Ta4Se5S3 (Cm)

This crystal was modelled from MoS2 (R3m) by replacing 62.5% of the S by Se in an ordered pattern, then replacing Mo by Ta.

r2SCAN+D3(BJ): meta-GGA DFT (VASP), gave the structure
rev-vdW-DF2: plane-wave DFT (VASP), relaxed for itself

Computing times, on virtual CPUs of a shared Intel Xeon server
Method | k-points | One run
r2SCAN+D3(BJ) (VASP) | 7×7×7 | 4 min on 8 CPUs
rev-vdW-DF2 (VASP) | 7×7×7 | 2.4 min on 8 CPUs
One run is the wall time to compute the 12-atom cell from scratch, at fixed geometry with those k-points, plus any analysis of its bands, orbitals and charges, which differs between methods.

The formation energy's elemental references include the S8 molecule. The density of states is a broadened average over interpolated bands, and can be 20% or more from the value at the Fermi level itself.

data_Ta4Se5S3
_symmetry_space_group_name_H-M 'Cm'
_symmetry_Int_Tables_number 8
_cell_length_a 11.793
_cell_length_b 6.818
_cell_length_c 7.521
_cell_angle_alpha 90
_cell_angle_beta 122.27
_cell_angle_gamma 90
loop_
_atom_site_label
_atom_site_fract_x
_atom_site_fract_y
_atom_site_fract_z
Se1 0.5818 0 0.751
Se2 0.3265 0.2519 0.7328
S1 0.0845 0 0.7642
S2 0.4997 0.2538 0.2415
Se3 0.258 0 0.2733
Se4 0.7546 0 0.2562
Ta1 0.2554 0.2366 0.0033
Ta2 0.493 0 0.0056
Ta3 0.001 0 0.0028

Property | r2SCAN+D3(BJ) | rev-vdW-DF2
Formation energy (eV/atom) | −1.057 | −0.957
Volume per atom (Å³) | 21.30 | 21.19
Density of states within 0.4 eV of E_F (states/eV per atom) | 0.52 | 0.62

It has no band gap in r2SCAN+D3(BJ), and the states at the Fermi level are mainly Ta d.